Relaxed structures: Y3Sc2Al3O12

One point defect at a time was put into Y3Sc2Al3O12: Sc-on-Al antisite; Y-on-Sc antisite; Sc-on-Y antisite. The perfect cell has 80 atoms. Its lattice was held, and the atoms relaxed.

Y3Sc2Al3O12 (Ia-3d), relaxed in HSE06:
{"group": "Ia-3d", "cell": {"a": 12.319}, "sites": [["Al", "24d", 0, 0.25, 0.375], ["O", "96h", 0.0311, 0.0565, 0.6569], ["Sc", "16a", 0, 0, 0], ["Y", "24c", 0, 0.25, 0.125]]}

Y3Sc2Al3O12 (Ia-3d), relaxed in PBEsol:
{"group": "Ia-3d", "cell": {"a": 12.289}, "sites": [["Al", "24d", 0, 0.25, 0.375], ["O", "96h", 0.0309, 0.0575, 0.6565], ["Sc", "16a", 0, 0, 0], ["Y", "24c", 0, 0.25, 0.125]]}

Y3Sc2Al3O12 (Ia-3d), relaxed in r2SCAN:
{"group": "Ia-3d", "cell": {"a": 12.333}, "sites": [["Al", "24d", 0, 0.25, 0.375], ["O", "96h", 0.0315, 0.0568, 0.6568], ["Sc", "16a", 0, 0, 0], ["Y", "24c", 0, 0.25, 0.125]]}

Y3Sc2Al3O12 (Ia-3d), relaxed in r2SCAN+D3(BJ):
{"group": "Ia-3d", "cell": {"a": 12.296}, "sites": [["Al", "24d", 0, 0.25, 0.375], ["O", "96h", 0.0315, 0.0571, 0.6568], ["Sc", "16a", 0, 0, 0], ["Y", "24c", 0, 0.25, 0.125]]}

A neutral Sc-on-Al antisite in Y3Sc2Al3O12 (Ia-3d), 80-atom cell, relaxed in HSE06:
{"group": "I-4", "cell": {"a": 12.319, "c": 12.319}, "sites": [["Al", "2b", 0, 0, 0.5], ["Al", "2c", 0, 0.5, 0.25], ["Al", "2d", 0, 0.5, 0.75], ["Al", "8g", 0.1246, 0.2503, 0.6234], ["Al", "8g", 0.125, 0.7496, 0.1252], ["O", "8g", 0.0302, 0.1942, 0.7152], ["O", "8g", 0.0309, 0.6952, 0.0312], ["O", "8g", 0.031, 0.308, 0.5308], ["O", "8g", 0.0332, 0.8049, 0.22], ["O", "8g", 0.0557, 0.0942, 0.4076], ["O", "8g", 0.0569, 0.4076, 0.8439], ["O", "8g", 0.057, 0.5926, 0.3437], ["O", "8g", 0.0628, 0.9027, 0.8926], ["O", "8g", 0.1546, 0.2161, 0.931], ["O", "8g", 0.1566, 0.2806, 0.3196], ["O", "8g", 0.1577, 0.7162, 0.8167], ["O", "8g", 0.1579, 0.7805, 0.433], ["Sc", "2a", 0, 0, 0], ["Sc", "8g", 0.0008, 0.7494, 0.3753], ["Sc", "8g", 0.0009, 0.7481, 0.8719], ["Y", "4e", 0, 0, 0.2553], ["Y", "4f", 0, 0.5, 0.0004], ["Y", "8g", 0.1253, 0.25, 0.1273], ["Y", "8g", 0.1256, 0.7492, 0.6243]]}

A neutral Sc-on-Al antisite in Y3Sc2Al3O12 (Ia-3d), 80-atom cell, relaxed in PBEsol:
{"group": "I-4", "cell": {"a": 12.289, "c": 12.289}, "sites": [["Al", "2b", 0, 0, 0.5], ["Al", "2c", 0, 0.5, 0.25], ["Al", "2d", 0, 0.5, 0.75], ["Al", "8g", 0.1246, 0.2503, 0.6234], ["Al", "8g", 0.125, 0.7496, 0.1251], ["O", "8g", 0.0301, 0.1932, 0.7157], ["O", "8g", 0.0306, 0.6939, 0.0309], ["O", "8g", 0.0307, 0.3089, 0.5306], ["O", "8g", 0.0329, 0.8062, 0.2202], ["O", "8g", 0.057, 0.0945, 0.4073], ["O", "8g", 0.0579, 0.593, 0.3439], ["O", "8g", 0.058, 0.4073, 0.8442], ["O", "8g", 0.0634, 0.9026, 0.8929], ["O", "8g", 0.1544, 0.2166, 0.9323], ["O", "8g", 0.1562, 0.2803, 0.3185], ["O", "8g", 0.1574, 0.7166, 0.8158], ["O", "8g", 0.1575, 0.7803, 0.4339], ["Sc", "2a", 0, 0, 0], ["Sc", "8g", 0.0007, 0.7481, 0.8722], ["Sc", "8g", 0.0008, 0.7495, 0.3753], ["Y", "4e", 0, 0, 0.2549], ["Y", "4f", 0, 0.5, 0.0004], ["Y", "8g", 0.1254, 0.2501, 0.1272], ["Y", "8g", 0.1255, 0.7493, 0.6244]]}

A neutral Sc-on-Al antisite in Y3Sc2Al3O12 (Ia-3d), 80-atom cell, relaxed in r2SCAN:
{"group": "I-4", "cell": {"a": 12.333, "c": 12.333}, "sites": [["Al", "2b", 0, 0, 0.5], ["Al", "2c", 0, 0.5, 0.25], ["Al", "2d", 0, 0.5, 0.75], ["Al", "8g", 0.1246, 0.2503, 0.6234], ["Al", "8g", 0.125, 0.7497, 0.1251], ["O", "8g", 0.0306, 0.1939, 0.7153], ["O", "8g", 0.0312, 0.6948, 0.0312], ["O", "8g", 0.0313, 0.3082, 0.5308], ["O", "8g", 0.0335, 0.8053, 0.2201], ["O", "8g", 0.0561, 0.0942, 0.4079], ["O", "8g", 0.0572, 0.5927, 0.3434], ["O", "8g", 0.0572, 0.4076, 0.8436], ["O", "8g", 0.0632, 0.9025, 0.8928], ["O", "8g", 0.1546, 0.2158, 0.9315], ["O", "8g", 0.1566, 0.2809, 0.3193], ["O", "8g", 0.1577, 0.7159, 0.8164], ["O", "8g", 0.1578, 0.7809, 0.4332], ["Sc", "2a", 0, 0, 0], ["Sc", "8g", 0.0008, 0.7495, 0.3753], ["Sc", "8g", 0.0008, 0.748, 0.872], ["Y", "4e", 0, 0, 0.2551], ["Y", "4f", 0, 0.5, 0.0004], ["Y", "8g", 0.1254, 0.2502, 0.1273], ["Y", "8g", 0.1256, 0.7493, 0.6244]]}

A neutral Sc-on-Al antisite in Y3Sc2Al3O12 (Ia-3d), 80-atom cell, relaxed in r2SCAN+D3(BJ):
{"group": "I-4", "cell": {"a": 12.296, "c": 12.296}, "sites": [["Al", "2b", 0, 0, 0.5], ["Al", "2c", 0, 0.5, 0.25], ["Al", "2d", 0, 0.5, 0.75], ["Al", "8g", 0.1246, 0.2503, 0.6234], ["Al", "8g", 0.125, 0.7497, 0.1251], ["O", "8g", 0.0307, 0.1936, 0.7154], ["O", "8g", 0.0312, 0.6944, 0.0311], ["O", "8g", 0.0314, 0.3085, 0.5308], ["O", "8g", 0.0336, 0.8057, 0.2201], ["O", "8g", 0.0565, 0.0942, 0.408], ["O", "8g", 0.0575, 0.5928, 0.3433], ["O", "8g", 0.0576, 0.4076, 0.8436], ["O", "8g", 0.0634, 0.9024, 0.8928], ["O", "8g", 0.1545, 0.2158, 0.9319], ["O", "8g", 0.1565, 0.281, 0.319], ["O", "8g", 0.1577, 0.7158, 0.8161], ["O", "8g", 0.1577, 0.7809, 0.4335], ["Sc", "2a", 0, 0, 0], ["Sc", "8g", 0.0007, 0.7495, 0.3753], ["Sc", "8g", 0.0008, 0.748, 0.872], ["Y", "4e", 0, 0, 0.2551], ["Y", "4f", 0, 0.5, 0.0004], ["Y", "8g", 0.1254, 0.2503, 0.1273], ["Y", "8g", 0.1256, 0.7493, 0.6244]]}

A neutral Y-on-Sc antisite in Y3Sc2Al3O12 (Ia-3d), 80-atom cell, relaxed in HSE06:
{"group": "R-3", "cell": {"a": 17.422, "c": 10.669}, "sites": [["Al", "18f", 0.0417, 0.2084, 0.5834], ["Al", "18f", 0.0422, 0.8317, 0.0858], ["O", "18f", 0.0037, 0.904, 0.1301], ["O", "18f", 0.0044, 0.0962, 0.6193], ["O", "18f", 0.0329, 0.2808, 0.8791], ["O", "18f", 0.0329, 0.7543, 0.3786], ["O", "18f", 0.0536, 0.2332, 0.4211], ["O", "18f", 0.0538, 0.8209, 0.9226], ["O", "18f", 0.0739, 0.5235, 0.8371], ["O", "18f", 0.0753, 0.5503, 0.3369], ["Sc", "3b", 0, 0, 0.5], ["Sc", "9d", 0, 0.5, 0.5], ["Sc", "9e", 0, 0.5, 0], ["Y", "3a", 0, 0, 0], ["Y", "18f", 0.0004, 0.3754, 0.7507], ["Y", "18f", 0.0008, 0.1262, 0.254]]}

A neutral Y-on-Sc antisite in Y3Sc2Al3O12 (Ia-3d), 80-atom cell, relaxed in PBEsol:
{"group": "R-3", "cell": {"a": 17.379, "c": 10.643}, "sites": [["Al", "18f", 0.0417, 0.2084, 0.5835], ["Al", "18f", 0.0422, 0.8317, 0.0857], ["O", "18f", 0.0029, 0.9039, 0.1308], ["O", "18f", 0.0036, 0.0956, 0.6199], ["O", "18f", 0.0329, 0.7536, 0.3778], ["O", "18f", 0.0329, 0.2814, 0.8784], ["O", "18f", 0.0534, 0.2328, 0.4201], ["O", "18f", 0.0536, 0.8213, 0.9214], ["O", "18f", 0.0735, 0.5227, 0.8368], ["O", "18f", 0.0748, 0.5507, 0.3366], ["Sc", "3b", 0, 0, 0.5], ["Sc", "9d", 0, 0.5, 0.5], ["Sc", "9e", 0, 0.5, 0], ["Y", "3a", 0, 0, 0], ["Y", "18f", 0.0004, 0.3753, 0.7507], ["Y", "18f", 0.0008, 0.1262, 0.2539]]}

A neutral Y-on-Sc antisite in Y3Sc2Al3O12 (Ia-3d), 80-atom cell, relaxed in r2SCAN:
{"group": "R-3", "cell": {"a": 17.442, "c": 10.681}, "sites": [["Al", "18f", 0.0417, 0.2084, 0.5834], ["Al", "18f", 0.0422, 0.8317, 0.0858], ["O", "18f", 0.0033, 0.9036, 0.1302], ["O", "18f", 0.0041, 0.0962, 0.6192], ["O", "18f", 0.0327, 0.2808, 0.8787], ["O", "18f", 0.0327, 0.7542, 0.3782], ["O", "18f", 0.0536, 0.233, 0.4211], ["O", "18f", 0.0538, 0.8213, 0.9226], ["O", "18f", 0.0737, 0.5234, 0.8367], ["O", "18f", 0.0751, 0.5502, 0.3365], ["Sc", "3b", 0, 0, 0.5], ["Sc", "9d", 0, 0.5, 0.5], ["Sc", "9e", 0, 0.5, 0], ["Y", "3a", 0, 0, 0], ["Y", "18f", 0.0004, 0.3754, 0.7507], ["Y", "18f", 0.0008, 0.1262, 0.254]]}

A neutral Y-on-Sc antisite in Y3Sc2Al3O12 (Ia-3d), 80-atom cell, relaxed in r2SCAN+D3(BJ):
{"group": "R-3", "cell": {"a": 17.389, "c": 10.649}, "sites": [["Al", "18f", 0.0417, 0.2084, 0.5835], ["Al", "18f", 0.0422, 0.8317, 0.0857], ["O", "18f", 0.003, 0.9035, 0.1303], ["O", "18f", 0.0038, 0.0961, 0.6193], ["O", "18f", 0.0326, 0.754, 0.3779], ["O", "18f", 0.0326, 0.2808, 0.8784], ["O", "18f", 0.0536, 0.2328, 0.421], ["O", "18f", 0.0537, 0.8215, 0.9223], ["O", "18f", 0.0736, 0.5232, 0.8364], ["O", "18f", 0.0749, 0.5502, 0.3363], ["Sc", "3b", 0, 0, 0.5], ["Sc", "9d", 0, 0.5, 0.5], ["Sc", "9e", 0, 0.5, 0], ["Y", "3a", 0, 0, 0], ["Y", "18f", 0.0004, 0.3753, 0.7507], ["Y", "18f", 0.0008, 0.1262, 0.2539]]}

A neutral Sc-on-Y antisite in Y3Sc2Al3O12 (Ia-3d), 80-atom cell, relaxed in HSE06:
{"group": "F222", "cell": {"a": 12.319, "b": 17.422, "c": 17.422}, "sites": [["Al", "8e", 0.2461, 0, 0], ["Al", "8j", 0.0002, 0.25, 0.25], ["Al", "16k", 0.1248, 0.1872, 0.062], ["Al", "16k", 0.125, 0.0626, 0.6873], ["O", "16k", 0.0316, 0.0811, 0.612], ["O", "16k", 0.0322, 0.1116, 0.0796], ["O", "16k", 0.0685, 0.0623, 0.7809], ["O", "16k", 0.0689, 0.2189, 0.438], ["O", "16k", 0.0936, 0.2316, 0.8248], ["O", "16k", 0.094, 0.1751, 0.2685], ["O", "16k", 0.1482, 0.0181, 0.9274], ["O", "16k", 0.1586, 0.0743, 0.4817], ["O", "16k", 0.1816, 0.1881, 0.9687], ["O", "16k", 0.1824, 0.0306, 0.3127], ["O", "16k", 0.2175, 0.1687, 0.1376], ["O", "16k", 0.2188, 0.1372, 0.6682], ["Sc", "4a", 0, 0, 0], ["Sc", "16k", 0.1234, 0.1248, 0.876], ["Sc", "16k", 0.1257, 0.1249, 0.3752], ["Y", "4b", 0, 0, 0.5], ["Y", "4c", 0.25, 0.25, 0.25], ["Y", "4d", 0.25, 0.25, 0.75], ["Y", "16k", 0.1241, 0.0623, 0.187], ["Y", "16k", 0.1254, 0.1874, 0.5625]]}

A neutral Sc-on-Y antisite in Y3Sc2Al3O12 (Ia-3d), 80-atom cell, relaxed in PBEsol:
{"group": "F222", "cell": {"a": 12.289, "b": 17.379, "c": 17.379}, "sites": [["Al", "8e", 0.2462, 0, 0], ["Al", "8j", 0.0003, 0.25, 0.25], ["Al", "16k", 0.1248, 0.1872, 0.062], ["Al", "16k", 0.125, 0.0626, 0.6873], ["O", "16k", 0.0312, 0.0808, 0.6114], ["O", "16k", 0.0318, 0.1107, 0.079], ["O", "16k", 0.0675, 0.0623, 0.7812], ["O", "16k", 0.0679, 0.2187, 0.438], ["O", "16k", 0.0938, 0.232, 0.8255], ["O", "16k", 0.0943, 0.1744, 0.2681], ["O", "16k", 0.1482, 0.0177, 0.9267], ["O", "16k", 0.1581, 0.075, 0.4821], ["O", "16k", 0.1827, 0.1881, 0.9684], ["O", "16k", 0.1835, 0.0309, 0.3128], ["O", "16k", 0.2178, 0.1691, 0.1382], ["O", "16k", 0.2192, 0.1379, 0.6686], ["Sc", "4a", 0, 0, 0], ["Sc", "16k", 0.1235, 0.1248, 0.876], ["Sc", "16k", 0.1257, 0.1249, 0.3753], ["Y", "4b", 0, 0, 0.5], ["Y", "4c", 0.25, 0.25, 0.25], ["Y", "4d", 0.25, 0.25, 0.75], ["Y", "16k", 0.1241, 0.0623, 0.187], ["Y", "16k", 0.1253, 0.1874, 0.5625]]}

A neutral Sc-on-Y antisite in Y3Sc2Al3O12 (Ia-3d), 80-atom cell, relaxed in r2SCAN:
{"group": "F222", "cell": {"a": 12.333, "b": 17.442, "c": 17.442}, "sites": [["Al", "8e", 0.2461, 0, 0], ["Al", "8j", 0.0003, 0.25, 0.25], ["Al", "16k", 0.1248, 0.1872, 0.062], ["Al", "16k", 0.1251, 0.0626, 0.6873], ["O", "16k", 0.0315, 0.0809, 0.6121], ["O", "16k", 0.0321, 0.1114, 0.0792], ["O", "16k", 0.0682, 0.0624, 0.7807], ["O", "16k", 0.0686, 0.2191, 0.4378], ["O", "16k", 0.0932, 0.2318, 0.825], ["O", "16k", 0.0937, 0.1749, 0.2684], ["O", "16k", 0.1486, 0.018, 0.9272], ["O", "16k", 0.1589, 0.0745, 0.4819], ["O", "16k", 0.1819, 0.188, 0.9688], ["O", "16k", 0.1828, 0.0305, 0.3129], ["O", "16k", 0.2175, 0.169, 0.1376], ["O", "16k", 0.2189, 0.1372, 0.6685], ["Sc", "4a", 0, 0, 0], ["Sc", "16k", 0.1234, 0.1248, 0.876], ["Sc", "16k", 0.1257, 0.1249, 0.3753], ["Y", "4b", 0, 0, 0.5], ["Y", "4c", 0.25, 0.25, 0.25], ["Y", "4d", 0.25, 0.25, 0.75], ["Y", "16k", 0.1241, 0.0623, 0.187], ["Y", "16k", 0.1254, 0.1874, 0.5625]]}

A neutral Sc-on-Y antisite in Y3Sc2Al3O12 (Ia-3d), 80-atom cell, relaxed in r2SCAN+D3(BJ):
{"group": "F222", "cell": {"a": 12.296, "b": 17.389, "c": 17.389}, "sites": [["Al", "8e", 0.2461, 0, 0], ["Al", "8j", 0.0003, 0.25, 0.25], ["Al", "16k", 0.1247, 0.1871, 0.062], ["Al", "16k", 0.1251, 0.0626, 0.6873], ["O", "16k", 0.0315, 0.0807, 0.6119], ["O", "16k", 0.0321, 0.1112, 0.0789], ["O", "16k", 0.0679, 0.0625, 0.7807], ["O", "16k", 0.0682, 0.2192, 0.4377], ["O", "16k", 0.0931, 0.2319, 0.8252], ["O", "16k", 0.0936, 0.1747, 0.2682], ["O", "16k", 0.1488, 0.0178, 0.927], ["O", "16k", 0.1589, 0.0747, 0.482], ["O", "16k", 0.1823, 0.1879, 0.9689], ["O", "16k", 0.1831, 0.0305, 0.313], ["O", "16k", 0.2175, 0.1692, 0.1377], ["O", "16k", 0.2189, 0.1373, 0.6687], ["Sc", "4a", 0, 0, 0], ["Sc", "16k", 0.1234, 0.1248, 0.876], ["Sc", "16k", 0.1257, 0.1249, 0.3753], ["Y", "4b", 0, 0, 0.5], ["Y", "4c", 0.25, 0.25, 0.25], ["Y", "4d", 0.25, 0.25, 0.75], ["Y", "16k", 0.1241, 0.0623, 0.187], ["Y", "16k", 0.1253, 0.1874, 0.5625]]}
